Relaxed structures from a DFT study of interstitial Co in Si2ON2 (Cmc21)

They can include metastable forms and reference structures, such as a clean host or a free molecule. Learned potentials proposed many of the starting structures, and made any amorphous part.

A periodic cell (CoN32O16Si32, charge -1), relaxed in HSE06:
81
Lattice="8.8846 -5.5009 0 -8.8846 -5.5009 0 0 -5.5009 -9.712" pbc="T T T"
Si 2.867 -12.935 -9.691
Si -7.294 -10.205 -9.68
Si -1.58 -10.203 -9.68
Si 1.584 -10.171 -9.688
Si 7.312 -10.17 -9.687
Si -2.858 -7.432 -9.691
O 4.447 -12.609 -9.466
O 0.008 -15.386 -9.428
O 0.003 -9.882 -9.431
Co 4.447 -8.892 -9.176
N -2.534 -14.463 -8.924
N 2.489 -14.435 -8.934
N -6.869 -11.706 -8.944
N -2.007 -11.703 -8.943
N 1.946 -11.698 -8.939
N 6.946 -11.695 -8.937
N 2.545 -8.965 -8.926
N -2.478 -8.932 -8.933
Si -1.605 -11.853 -7.294
Si 1.552 -11.832 -7.271
Si -6.016 -9.082 -7.267
Si -2.859 -9.08 -7.267
Si 1.615 -6.354 -7.295
Si -1.541 -6.33 -7.27
Si 2.9 -9.086 -7.237
Si 5.998 -9.085 -7.236
O -0.023 -12.153 -7.048
O -4.437 -9.365 -7.023
O 0.033 -6.656 -7.049
O 4.449 -9.542 -6.839
N -2.503 -13.082 -6.487
N 2.469 -13.079 -6.509
N -6.911 -10.344 -6.511
N -1.964 -10.341 -6.51
N 1.929 -10.324 -6.511
N 6.97 -10.322 -6.51
N -2.46 -7.576 -6.509
N 2.515 -7.583 -6.488
Si -1.577 -10.183 -4.843
Si 1.568 -10.183 -4.839
Si -6.018 -7.43 -4.84
Si -2.857 -7.428 -4.84
Si 2.875 -7.433 -4.821
Si 6.021 -7.431 -4.819
Si -1.556 -4.68 -4.838
Si 1.589 -4.684 -4.843
O -0.004 -9.876 -4.601
O -4.437 -7.126 -4.629
O 4.448 -7.128 -4.572
O 0.016 -4.375 -4.598
N -1.955 -11.681 -4.07
N 1.959 -11.681 -4.084
N -6.407 -8.93 -4.085
N -2.465 -8.927 -4.083
N 2.474 -8.935 -4.073
N 6.424 -8.933 -4.072
N -1.95 -6.177 -4.083
N 1.965 -6.183 -4.071
Si -2.868 -9.072 -2.407
Si 2.866 -9.085 -2.404
Si -7.293 -6.341 -2.407
Si -1.583 -6.34 -2.407
Si 1.571 -6.327 -2.403
Si 7.323 -6.325 -2.402
Si -2.855 -3.582 -2.404
Si 2.879 -3.572 -2.408
O -4.437 -9.482 -2.292
O 0.011 -12.15 -2.183
O 4.448 -9.354 -2.211
O -0.002 -6.65 -2.184
N 1.945 -10.325 -1.651
N -6.354 -7.565 -1.678
N -2.521 -7.563 -1.677
N -1.934 -4.822 -1.65
N -1.941 -10.32 -1.648
N 2.484 -7.577 -1.648
N 6.41 -7.575 -1.647
N 1.952 -4.821 -1.65
O -4.438 -6.12 -0.299
Si -5.68 -7.236 -0.074
Si -3.195 -7.235 -0.073

A periodic cell (CoN32O16Si32, charge -2, net moment 1 μB), relaxed in HSE06:
81
Lattice="8.8846 -5.5009 0 -8.8846 -5.5009 0 0 -5.5009 -9.712" pbc="T T T"
Si -2.898 -12.899 -9.682
Si 2.932 -12.892 -9.679
Si -1.567 -10.158 -9.68
Si 1.596 -10.153 -9.68
Si -7.334 -10.113 -9.652
Si 7.363 -10.124 -9.656
O -4.478 -12.582 -9.476
O 4.511 -12.581 -9.46
O 0.014 -9.89 -9.433
O 0.013 -15.214 -9.18
N -2.515 -14.394 -8.907
N 2.543 -14.385 -8.904
N -1.98 -11.651 -8.911
N -6.929 -11.636 -8.907
N 2.013 -11.645 -8.91
N 6.964 -11.644 -8.906
N -2.439 -8.89 -8.918
N 2.466 -8.883 -8.919
Si -5.966 -9.053 -7.256
Si 5.997 -9.058 -7.258
Si 1.591 -6.292 -7.251
Si -1.568 -11.818 -7.245
Si 1.601 -11.814 -7.244
Si -2.817 -9.058 -7.248
Si 2.847 -9.055 -7.249
Si -1.558 -6.296 -7.249
O 0.017 -12.14 -7.056
O -4.392 -9.367 -7.009
O 4.422 -9.366 -7.013
O 0.017 -6.587 -6.983
N -2.494 -13.064 -6.503
N 2.53 -13.059 -6.502
N -6.864 -10.306 -6.493
N -1.934 -10.316 -6.477
N 1.964 -10.312 -6.476
N 6.894 -10.311 -6.492
N -2.441 -7.561 -6.483
N 2.475 -7.557 -6.484
Si -1.559 -10.207 -4.778
Si 1.588 -10.204 -4.775
Si -5.981 -7.421 -4.831
Si -2.831 -7.431 -4.814
Si 2.863 -7.429 -4.815
Si 6.014 -7.424 -4.831
Si -1.572 -4.667 -4.833
Si 1.604 -4.665 -4.834
O 0.016 -4.42 -4.702
O 0.014 -9.816 -4.636
O -4.404 -7.101 -4.606
O 4.438 -7.105 -4.609
N -1.924 -11.731 -4.101
N 1.95 -11.733 -4.103
N -6.34 -8.943 -4.08
N -2.472 -8.93 -4.051
N 2.501 -8.926 -4.051
N 6.371 -8.946 -4.08
N -1.928 -6.173 -4.063
N 1.965 -6.168 -4.063
O 0.006 -2.398 -2.942
Si -7.719 -6.729 -2.572
Si 7.736 -6.715 -2.562
Si -2.835 -9.043 -2.36
Si 2.869 -9.035 -2.36
Si -1.56 -6.301 -2.389
Si 1.6 -6.296 -2.389
Si -2.857 -3.56 -2.39
Si 2.889 -3.556 -2.39
O 0.02 -6.627 -2.153
O -4.424 -9.351 -2.137
O 4.456 -9.36 -2.143
Co 0.022 -10.581 -1.925
N -6.454 -7.574 -1.658
N 6.478 -7.578 -1.655
N -1.882 -10.144 -1.571
N 1.903 -10.113 -1.565
N -2.531 -7.485 -1.645
N 2.581 -7.471 -1.646
N -1.936 -4.803 -1.635
N 1.966 -4.797 -1.635
Si -2.791 -1.875 -0.007
Si 2.82 -1.87 -0.011

A periodic cell (CoN32O16Si32, charge -3), relaxed in HSE06:
81
Lattice="8.8846 -5.5009 0 -8.8846 -5.5009 0 0 -5.5009 -9.712" pbc="T T T"
Si 2.858 -12.924 -9.699
Si -7.291 -10.227 -9.688
Si -1.582 -10.224 -9.686
Si 1.61 -10.116 -9.679
Si 7.286 -10.114 -9.676
Si -2.848 -7.422 -9.698
O 0.01 -15.392 -9.466
O 4.447 -12.644 -9.495
O 0.003 -9.89 -9.47
N 2.476 -14.431 -8.95
N -6.879 -11.721 -8.965
N -1.998 -11.718 -8.964
N 1.961 -11.67 -8.956
N 6.933 -11.668 -8.956
Co 4.448 -9.006 -8.957
N -2.484 -14.369 -8.939
N -2.464 -8.928 -8.947
N 2.496 -8.872 -8.941
Si -1.607 -11.894 -7.316
Si 1.586 -11.8 -7.282
Si -6.024 -9.096 -7.287
Si -2.851 -9.095 -7.285
Si 1.617 -6.395 -7.316
Si -1.575 -6.299 -7.283
Si 3.216 -9.138 -7.173
Si 5.681 -9.137 -7.171
O 0.001 -12.115 -7.065
O -4.438 -9.367 -7.051
O 0.009 -6.619 -7.065
N -2.523 -13.086 -6.51
N 2.469 -13.092 -6.53
N -6.913 -10.357 -6.537
N -1.963 -10.357 -6.534
N 2.037 -10.336 -6.523
N 6.86 -10.335 -6.522
N -2.46 -7.589 -6.53
N 2.536 -7.586 -6.511
O 4.445 -9.222 -5.953
Si -1.558 -10.205 -4.873
Si 1.617 -10.175 -4.879
Si -6.028 -7.44 -4.861
Si -2.847 -7.44 -4.861
Si 2.916 -7.447 -4.856
Si 5.982 -7.446 -4.856
Si -1.607 -4.672 -4.877
Si 1.569 -4.707 -4.875
O 0.023 -9.902 -4.673
O -0.012 -4.404 -4.671
O -4.437 -7.182 -4.646
O 4.449 -7.014 -4.474
N -1.941 -11.694 -4.095
N 1.978 -11.677 -4.094
N -6.442 -8.937 -4.109
N -2.432 -8.935 -4.106
N 2.433 -8.908 -4.052
N -1.971 -6.175 -4.095
N 1.952 -6.195 -4.095
N 6.463 -8.906 -4.05
O -4.437 -9.516 -2.373
Si -2.867 -9.085 -2.433
Si 2.858 -9.072 -2.412
Si -7.267 -6.344 -2.415
Si -1.608 -6.342 -2.416
Si 1.564 -6.32 -2.426
Si 7.33 -6.319 -2.426
Si -2.847 -3.571 -2.41
Si 2.879 -3.585 -2.436
O 0.025 -12.141 -2.202
O 4.448 -9.329 -2.218
O -0.016 -6.64 -2.205
N -1.935 -10.319 -1.659
N 1.955 -10.325 -1.66
N -6.325 -7.574 -1.712
N -2.549 -7.573 -1.712
N 2.469 -7.569 -1.651
N 6.426 -7.567 -1.651
N -1.945 -4.824 -1.658
N 1.947 -4.819 -1.663
O -4.437 -6.173 -0.215
Si -5.672 -7.338 -0.057
Si -3.202 -7.337 -0.056

A periodic cell (CoN32O16Si32, charge -4, net moment 1 μB), relaxed in HSE06:
81
Lattice="8.8846 -5.5009 0 -8.8846 -5.5009 0 0 -5.5009 -9.712" pbc="T T T"
Si 7.267 -10.217 -9.698
Si -2.846 -7.484 -9.698
Si -2.908 -13.002 -9.613
O -0.022 -15.391 -9.518
O -4.509 -12.716 -9.496
O 4.452 -12.694 -9.465
Co -0.155 -11.673 -9.223
N 2.473 -14.473 -9.014
N -6.953 -11.718 -8.99
N 1.939 -11.72 -9.003
N 2.448 -9.013 -8.972
N 6.938 -11.726 -8.95
N 6.309 -9.053 -8.919
N -2.372 -8.942 -8.937
N -2.073 -11.847 -8.765
Si 1.206 -11.797 -7.337
Si 2.838 -9.16 -7.325
Si -6.04 -9.05 -7.336
Si -2.839 -9.126 -7.305
Si -1.585 -6.366 -7.265
Si 1.581 -6.362 -7.314
Si -1.407 -11.851 -7.203
Si 6.008 -9.112 -7.237
O -4.453 -9.374 -7.144
O 0.01 -6.674 -7.064
O 4.416 -9.443 -7.014
N 2.372 -13.078 -6.611
N -6.906 -10.351 -6.582
N 2.503 -7.612 -6.572
N -2.465 -13.132 -6.493
N -1.986 -10.347 -6.474
N 1.886 -10.343 -6.546
N 6.958 -10.346 -6.544
N -2.494 -7.619 -6.539
O -0.05 -12.192 -6.244
Si -6.078 -7.445 -4.959
Si 1.529 -10.214 -4.887
Si 2.912 -7.481 -4.909
Si 1.595 -4.71 -4.904
Si -1.603 -10.182 -4.827
Si 6.077 -7.487 -4.85
Si -2.873 -7.399 -4.847
Si -1.582 -4.789 -4.826
O -4.5 -7.205 -4.746
O 0.025 -4.472 -4.682
O -0.023 -9.857 -4.553
O 4.481 -7.238 -4.641
N 2.116 -6.174 -4.163
N -2.017 -11.679 -4.063
N 1.965 -11.696 -4.115
N 2.482 -8.969 -4.135
N -6.426 -8.938 -4.144
N -2.501 -8.93 -4.076
N 6.491 -8.95 -4.074
N -2.072 -6.178 -4.141
O 0.09 -6.8 -2.678
Si 2.905 -9.114 -2.47
Si 1.638 -6.358 -2.511
Si -7.321 -6.349 -2.462
Si 2.853 -3.598 -2.469
Si -2.835 -9.011 -2.401
Si 7.265 -6.342 -2.416
Si -2.801 -3.67 -2.428
O 4.474 -9.465 -2.255
O -0.023 -12.076 -2.248
O -4.436 -9.317 -2.214
N -2.01 -10.347 -1.651
N 1.965 -10.346 -1.701
N -6.424 -7.595 -1.705
N 2.553 -7.603 -1.721
N 6.382 -7.61 -1.667
N 1.961 -4.861 -1.739
Si -1.09 -6.377 -1.613
N -1.856 -4.798 -1.62
N -2.387 -7.605 -1.536
O 0.145 -3.303 -0.419
Si 1.266 -4.59 -0.089
Si -1.107 -4.341 -0.084
Si 2.857 -7.432 -0.024
Si -7.325 -4.71 -0.037
Si 2.804 -2.015 -0.018

A periodic cell (CoN32O16Si32, charge +3, net moment 2 μB), relaxed in HSE06:
81
Lattice="8.8846 -5.5009 0 -8.8846 -5.5009 0 0 -5.5009 -9.712" pbc="T T T"
O 0.004 -9.865 -9.57
O -4.422 -12.643 -9.491
O 4.435 -12.636 -9.505
O 0.008 -15.353 -9.281
N -6.914 -11.711 -8.964
N -1.931 -11.703 -8.962
N 1.941 -11.702 -8.962
N 6.928 -11.711 -8.965
N -2.481 -8.955 -8.956
N 2.487 -8.955 -8.956
N -2.467 -14.44 -8.944
N 2.482 -14.439 -8.945
Co 0.01 -14.689 -7.267
Si -1.581 -11.882 -7.297
Si 1.592 -11.881 -7.297
Si -5.929 -9.089 -7.299
Si -2.826 -9.126 -7.284
Si 2.837 -9.126 -7.285
Si 5.942 -9.09 -7.3
Si -1.571 -6.384 -7.308
Si 1.584 -6.384 -7.307
O 0.005 -12.483 -7.11
O 0.006 -6.641 -7.055
O -4.399 -9.499 -7.024
O 4.41 -9.501 -7.028
N -7.055 -10.26 -6.597
N 7.065 -10.262 -6.596
N -2.535 -13.096 -6.535
N 2.545 -13.096 -6.535
N -1.851 -10.359 -6.547
N 1.863 -10.359 -6.546
N -2.491 -7.595 -6.536
N 2.505 -7.595 -6.535
Si -1.549 -10.213 -4.851
Si 1.563 -10.214 -4.851
Si -2.846 -7.457 -4.859
Si 2.858 -7.457 -4.858
Si -5.972 -7.438 -4.85
Si 5.984 -7.437 -4.85
Si -1.574 -4.678 -4.849
Si 1.587 -4.678 -4.848
O 0.006 -4.274 -4.716
O -4.408 -7.13 -4.604
O 4.42 -7.129 -4.598
O 0.007 -9.924 -4.549
N -1.966 -11.712 -4.1
N 1.979 -11.712 -4.1
N -6.354 -8.961 -4.113
N -2.46 -8.958 -4.111
N 2.476 -8.96 -4.112
N 6.366 -8.961 -4.112
N -1.918 -6.195 -4.13
N 1.928 -6.196 -4.13
Si -2.828 -9.111 -2.441
Si 2.837 -9.112 -2.441
Si -7.312 -6.375 -2.435
Si 7.332 -6.369 -2.436
Si -1.572 -6.344 -2.45
Si 1.582 -6.336 -2.448
Si -2.913 -3.59 -2.441
Si 2.926 -3.594 -2.44
O 0.009 -12.215 -2.207
O -4.397 -9.412 -2.183
O 4.409 -9.396 -2.175
O 0.005 -6.551 -2.181
N -1.887 -10.342 -1.672
N 1.904 -10.345 -1.671
N -6.374 -7.604 -1.678
N -2.443 -7.6 -1.681
N 2.445 -7.604 -1.679
N 6.398 -7.606 -1.678
N -2.014 -4.855 -1.675
N 2.021 -4.854 -1.677
Si -2.854 -7.435 -0.017
Si 2.864 -7.433 -0.017
Si -7.28 -4.709 0.001
Si -1.571 -4.691 -0.008
Si 1.582 -4.69 -0.015
Si 7.297 -4.707 -0.001
Si -2.879 -1.954 -0.012
Si 2.892 -1.956 -0.012

A periodic cell (CoN32O16Si32, charge -5), relaxed in HSE06:
81
Lattice="8.8846 -5.5009 0 -8.8846 -5.5009 0 0 -5.5009 -9.712" pbc="T T T"
Si 2.898 -12.885 -9.694
Si 1.583 -10.099 -9.673
Si -2.824 -7.514 -9.71
Si 2.846 -7.29 -9.702
Si -1.58 -10.334 -9.586
Si 1.192 -15.495 -9.463
O 4.484 -12.614 -9.527
O -4.447 -12.463 -9.513
Si 7.451 -10.138 -9.548
O -0.005 -9.881 -9.444
N -1.749 -11.947 -9.011
N -7.026 -11.621 -9.009
N 6.096 -9.047 -9.022
N -1.888 -6.302 -9.015
N 2.483 -14.34 -8.946
N 2.041 -11.585 -8.921
N -2.548 -9.048 -8.944
N 2.499 -8.835 -8.95
Co 8.681 -9.806 -7.664
Si -0.936 -12.971 -7.64
Si -1.363 -6.327 -7.367
Si 1.174 -6.131 -7.411
Si 5.991 -9.14 -7.293
Si -6.066 -8.996 -7.278
Si 1.66 -11.692 -7.239
Si -2.88 -9.079 -7.22
Si 2.849 -8.891 -7.25
O -4.508 -9.324 -7.043
O 4.399 -9.317 -6.963
O 0.093 -11.879 -6.944
O -0.016 -7.232 -6.936
N -2.566 -7.486 -6.565
N 2.488 -7.38 -6.557
N -2.376 -13.176 -6.547
N 2.542 -12.961 -6.494
N 6.9 -10.377 -6.485
N -2.047 -10.262 -6.482
N -7.012 -10.197 -6.48
N 1.994 -10.186 -6.489
Si -1.604 -10.192 -4.928
Si -2.862 -7.458 -4.889
Si 6.091 -7.422 -4.925
Si 2.894 -7.333 -4.91
Si 1.558 -10.074 -4.829
Si -6.02 -7.342 -4.819
Si -1.613 -4.711 -4.833
Si 1.556 -4.614 -4.829
O 4.495 -7.111 -4.681
O -0.017 -9.842 -4.585
O -4.44 -7.125 -4.548
O -0.032 -4.424 -4.528
N -1.92 -11.707 -4.093
N 1.983 -11.579 -4.072
N -2.491 -8.941 -4.07
N 6.404 -8.946 -4.082
N -6.494 -8.826 -4.067
N 2.471 -8.816 -4.08
N -1.981 -6.206 -4.066
N 2.03 -6.087 -4.062
Si -2.896 -9.151 -2.417
Si 2.853 -9.039 -2.391
Si -1.605 -6.382 -2.397
Si 1.581 -6.277 -2.415
Si 7.283 -6.304 -2.4
Si -7.301 -6.185 -2.372
Si -2.833 -3.612 -2.409
Si 2.811 -3.495 -2.412
O -4.518 -9.355 -2.257
O 0.007 -12.058 -2.208
O 4.455 -9.317 -2.225
O 0.005 -6.625 -2.24
N 6.481 -7.652 -1.662
N -2.535 -7.628 -1.686
N -6.417 -7.505 -1.662
N 2.51 -7.492 -1.654
N -2.171 -10.434 -1.605
N 2.039 -10.268 -1.608
N -1.987 -4.897 -1.603
N 1.904 -4.753 -1.65
O -0.11 -9.522 -0.701
Si -2.909 -7.491 -0.007

A periodic cell (CoN32O16Si32, charge -1, net moment 2 μB), relaxed in HSE06:
81
Lattice="8.8846 -5.5009 0 -8.8846 -5.5009 0 0 -5.5009 -9.712" pbc="T T T"
Si -2.902 -12.965 -9.688
Si 2.906 -12.962 -9.687
Si -7.309 -10.205 -9.704
Si 7.31 -10.205 -9.704
Si -2.819 -7.476 -9.698
Si 2.824 -7.475 -9.699
O 0.001 -15.354 -9.476
O -4.484 -12.695 -9.448
O 4.489 -12.699 -9.441
Co -0.001 -11.741 -9.443
N -2.527 -14.499 -8.952
N 2.526 -14.496 -8.955
N -1.989 -11.774 -8.931
N 1.993 -11.766 -8.933
N -6.952 -11.709 -8.947
N 6.957 -11.709 -8.947
N -2.385 -8.962 -8.947
N 2.394 -8.962 -8.948
Si -1.615 -11.88 -7.288
Si 1.619 -11.878 -7.289
Si -5.983 -9.124 -7.284
Si -2.82 -9.133 -7.311
Si 2.826 -9.131 -7.311
Si 5.987 -9.126 -7.28
Si -1.572 -6.363 -7.277
Si 1.577 -6.362 -7.276
O 0.002 -12.189 -7.094
O -4.404 -9.43 -7.073
O 4.408 -9.431 -7.068
O 0.003 -6.642 -7.012
N -2.507 -13.129 -6.503
N 2.513 -13.127 -6.504
N -6.896 -10.368 -6.511
N -1.941 -10.375 -6.509
N 1.944 -10.373 -6.51
N 6.902 -10.37 -6.509
N -2.461 -7.626 -6.519
N 2.468 -7.624 -6.518
Si -1.576 -10.223 -4.845
Si 1.579 -10.223 -4.846
Si -5.982 -7.465 -4.846
Si -2.833 -7.463 -4.849
Si 2.838 -7.462 -4.848
Si 5.987 -7.467 -4.846
Si -1.575 -4.704 -4.843
Si 1.58 -4.704 -4.845
O 0.002 -9.926 -4.6
O -4.407 -7.138 -4.613
O 4.413 -7.138 -4.611
O 0.003 -4.36 -4.645
N -1.985 -11.718 -4.094
N 1.988 -11.718 -4.093
N -6.364 -8.97 -4.101
N -2.472 -8.966 -4.085
N 2.476 -8.965 -4.087
N 6.369 -8.97 -4.099
N -1.906 -6.225 -4.079
N 1.911 -6.224 -4.079
Si -2.864 -9.106 -2.416
Si 2.868 -9.106 -2.417
Si -7.301 -6.358 -2.428
Si 7.305 -6.358 -2.429
Si -1.583 -6.336 -2.381
Si 1.589 -6.338 -2.381
Si -2.872 -3.607 -2.421
Si 2.876 -3.606 -2.422
O 0.002 -12.119 -2.263
O -4.434 -9.429 -2.193
O 4.438 -9.432 -2.193
O 0.003 -6.694 -2.069
N -1.947 -10.353 -1.663
N 1.95 -10.351 -1.664
N -6.377 -7.59 -1.675
N -2.513 -7.598 -1.659
N 2.521 -7.598 -1.657
N 6.38 -7.59 -1.675
N -1.927 -4.816 -1.698
N 1.935 -4.818 -1.699
O 0.008 -3.254 -0.444
Si -1.192 -4.404 -0.135
Si 1.205 -4.411 -0.133

A periodic cell (CoN32O16Si32, charge -3, net moment 2 μB), relaxed in HSE06:
81
Lattice="8.8846 -5.5009 0 -8.8846 -5.5009 0 0 -5.5009 -9.712" pbc="T T T"
Si 2.858 -12.922 -9.703
Si -5.661 -12.838 -9.709
Si -3.21 -12.838 -9.711
Si -7.244 -10.236 -9.687
Si -1.63 -10.234 -9.688
Si 1.555 -10.14 -9.689
Si 7.34 -10.14 -9.688
Si -2.849 -7.421 -9.704
O 0.059 -15.434 -9.473
O 4.447 -12.616 -9.503
O -0.049 -9.928 -9.478
Co 4.448 -9.131 -9.073
N 1.946 -11.683 -8.959
N 6.946 -11.683 -8.961
N -2.408 -14.405 -8.949
N 2.506 -14.433 -8.948
N -6.845 -11.717 -8.934
N -2.026 -11.716 -8.936
N -2.497 -8.931 -8.947
N 2.419 -8.907 -8.948
Si -1.593 -11.869 -7.299
Si 1.596 -11.783 -7.279
Si -6.02 -9.086 -7.278
Si -2.855 -9.087 -7.277
Si 1.603 -6.369 -7.297
Si -1.586 -6.281 -7.281
Si 3.2 -9.053 -7.223
Si 5.694 -9.053 -7.222
O 0.011 -12.094 -7.055
O -0.001 -6.595 -7.057
O -4.438 -9.371 -7.026
N -2.494 -13.069 -6.498
N 2.477 -13.08 -6.526
N -6.922 -10.336 -6.525
N -1.953 -10.336 -6.524
N 2.057 -10.316 -6.537
N 6.839 -10.315 -6.537
N -2.467 -7.578 -6.528
N 2.504 -7.568 -6.497
O 4.447 -9.274 -6.039
Si -1.544 -10.196 -4.864
Si 1.636 -10.173 -4.891
Si -6.025 -7.441 -4.854
Si -2.848 -7.442 -4.856
Si 2.902 -7.436 -4.85
Si 5.993 -7.437 -4.851
Si -1.625 -4.671 -4.89
Si 1.555 -4.696 -4.864
O 0.039 -9.903 -4.673
O -0.028 -4.402 -4.673
O -4.437 -7.198 -4.633
O 4.448 -7.024 -4.504
N -1.934 -11.69 -4.092
N 1.993 -11.673 -4.09
N -6.446 -8.935 -4.094
N -2.428 -8.935 -4.094
N 2.445 -8.906 -4.056
N 6.449 -8.905 -4.055
N -1.983 -6.172 -4.093
N 1.944 -6.189 -4.091
Si -2.856 -9.088 -2.417
Si 2.86 -9.071 -2.414
Si -7.244 -6.355 -2.407
Si -1.63 -6.354 -2.409
Si 1.546 -6.327 -2.426
Si 7.35 -6.326 -2.427
Si -2.85 -3.57 -2.413
Si 2.867 -3.586 -2.417
O -4.437 -9.501 -2.32
O 0.044 -12.149 -2.209
O 4.447 -9.306 -2.21
O -0.033 -6.648 -2.21
N -1.911 -10.328 -1.666
N 1.98 -10.335 -1.659
N -6.324 -7.586 -1.677
N -2.549 -7.586 -1.679
N 2.457 -7.572 -1.652
N 6.437 -7.571 -1.653
N -1.97 -4.834 -1.659
N 1.923 -4.827 -1.666
O -4.435 -6.189 -0.311

A periodic cell (CoN32O16Si32, charge +3, net moment 2 μB), relaxed in DD-RSH-CAM:
81
Lattice="8.8846 -5.5009 0 -8.8846 -5.5009 0 0 -5.5009 -9.712" pbc="T T T"
Si -7.281 -10.219 -9.705
Si 7.298 -10.219 -9.71
Si -1.555 -10.192 -9.64
O 0.004 -9.91 -9.622
O -4.42 -12.696 -9.51
O 4.431 -12.7 -9.504
O 0.005 -15.4 -9.277
N -6.879 -11.702 -8.952
N -1.957 -11.7 -8.951
N 1.953 -11.696 -8.96
N 6.898 -11.707 -8.96
N -2.436 -14.437 -8.934
N 2.446 -14.432 -8.933
N -2.468 -8.951 -8.941
N 2.46 -8.946 -8.945
Co 0.011 -14.69 -7.263
Si -1.58 -11.874 -7.284
Si 1.593 -11.866 -7.298
Si -5.946 -9.081 -7.296
Si -2.841 -9.116 -7.272
Si 2.834 -9.116 -7.286
Si 5.945 -9.088 -7.299
Si -1.57 -6.379 -7.311
Si 1.592 -6.377 -7.306
O 0.002 -12.42 -7.132
O 4.411 -9.449 -7.057
O 0.008 -6.599 -7.111
O -4.409 -9.445 -7.048
N -7.041 -10.267 -6.585
N 7.051 -10.269 -6.588
N -2.503 -13.108 -6.526
N 2.507 -13.102 -6.525
N -1.885 -10.36 -6.535
N 1.89 -10.36 -6.534
N -2.472 -7.597 -6.528
N 2.486 -7.598 -6.522
Si -2.861 -7.464 -4.863
Si 2.862 -7.469 -4.852
Si 5.996 -7.434 -4.854
Si -1.568 -4.688 -4.853
Si -1.547 -10.211 -4.846
Si 1.567 -10.221 -4.845
Si -5.987 -7.443 -4.845
Si 1.6 -4.685 -4.839
O 0.009 -4.331 -4.739
O 0.008 -9.948 -4.589
O -4.417 -7.163 -4.632
O 4.432 -7.192 -4.613
N -1.975 -11.704 -4.094
N 1.981 -11.711 -4.091
N -6.371 -8.955 -4.104
N 2.466 -8.962 -4.099
N 6.402 -8.954 -4.103
N -2.444 -8.947 -4.102
N -1.936 -6.196 -4.127
N 1.962 -6.193 -4.12
Si -1.532 -6.417 -2.485
Si -2.957 -3.527 -2.473
Si -2.841 -9.104 -2.442
Si 2.826 -9.108 -2.433
Si -7.313 -6.369 -2.429
Si 7.335 -6.352 -2.436
Si 1.618 -6.322 -2.44
Si 2.916 -3.587 -2.432
O 0.004 -12.173 -2.214
O -4.399 -9.362 -2.207
O 4.412 -9.414 -2.192
O 0.023 -6.503 -2.218
N -1.908 -10.337 -1.664
N 1.914 -10.348 -1.658
N -6.39 -7.599 -1.671
N -2.434 -7.591 -1.671
N 2.454 -7.607 -1.675
N 6.407 -7.605 -1.674
N -2.03 -4.865 -1.665
N 2.037 -4.849 -1.675
Si -2.857 -7.452 -0.008
Si 2.856 -7.44 -0.017
Si 1.599 -4.693 -0.029
Si -2.887 -1.958 -0.006
Si 2.888 -1.964 -0.012

A periodic cell (CoN32O16Si32, charge +2, net moment 3 μB), relaxed in DD-RSH-CAM:
81
Lattice="8.8846 -5.5009 0 -8.8846 -5.5009 0 0 -5.5009 -9.712" pbc="T T T"
Si -7.279 -10.216 -9.709
Si 7.292 -10.217 -9.709
O -4.424 -12.712 -9.497
O 4.437 -12.712 -9.497
O 0.006 -9.942 -9.52
O 0.006 -15.405 -9.286
N -6.878 -11.702 -8.955
N -1.965 -11.694 -8.955
N 1.978 -11.694 -8.955
N 6.891 -11.702 -8.955
N -2.425 -14.428 -8.929
N 2.438 -14.428 -8.93
N -2.449 -8.948 -8.947
N 2.461 -8.948 -8.947
Co 0.006 -14.698 -7.269
Si -1.581 -11.867 -7.302
Si 1.593 -11.866 -7.302
Si -5.944 -9.076 -7.298
Si -2.825 -9.114 -7.29
Si 2.837 -9.114 -7.29
Si 5.956 -9.076 -7.298
Si -1.577 -6.374 -7.31
Si 1.589 -6.374 -7.31
O 0.006 -12.414 -7.137
O -4.405 -9.427 -7.06
O 4.417 -9.428 -7.061
O 0.006 -6.587 -7.114
N -7.043 -10.264 -6.587
N 7.056 -10.264 -6.587
N -2.487 -13.105 -6.52
N 2.499 -13.105 -6.52
N -1.896 -10.364 -6.533
N 1.908 -10.364 -6.533
N -2.461 -7.598 -6.526
N 2.474 -7.597 -6.526
Si -2.844 -7.464 -4.854
Si 2.857 -7.464 -4.854
Si -1.559 -10.219 -4.846
Si 1.571 -10.219 -4.846
Si -5.984 -7.448 -4.844
Si 5.997 -7.448 -4.844
Si -1.579 -4.687 -4.836
Si 1.591 -4.687 -4.836
O -4.413 -7.179 -4.652
O 4.426 -7.18 -4.651
O 0.006 -4.334 -4.742
O 0.006 -9.966 -4.612
N -1.982 -11.707 -4.089
N 1.995 -11.707 -4.089
N -6.381 -8.955 -4.099
N -2.444 -8.954 -4.099
N 2.456 -8.954 -4.099
N 6.394 -8.956 -4.099
N -1.948 -6.191 -4.117
N 1.961 -6.19 -4.117
Si -2.838 -9.095 -2.433
Si 2.85 -9.095 -2.433
Si -7.308 -6.36 -2.429
Si 7.32 -6.361 -2.429
Si -1.567 -6.335 -2.435
Si 1.579 -6.335 -2.436
Si -2.892 -3.599 -2.426
Si 2.904 -3.599 -2.426
O 0.006 -12.14 -2.22
O -4.408 -9.372 -2.216
O 4.42 -9.372 -2.216
O 0.006 -6.584 -2.234
N -1.922 -10.344 -1.658
N 1.934 -10.344 -1.658
N -6.396 -7.603 -1.671
N -2.442 -7.6 -1.672
N 2.454 -7.6 -1.672
N 6.409 -7.604 -1.671
N -1.989 -4.85 -1.673
N 2.001 -4.85 -1.673
Si -2.853 -7.439 -0.02
Si 2.866 -7.438 -0.02
Si -1.566 -4.697 -0.018
Si 1.578 -4.697 -0.018
Si -2.876 -1.97 -0.014
Si 2.889 -1.969 -0.014
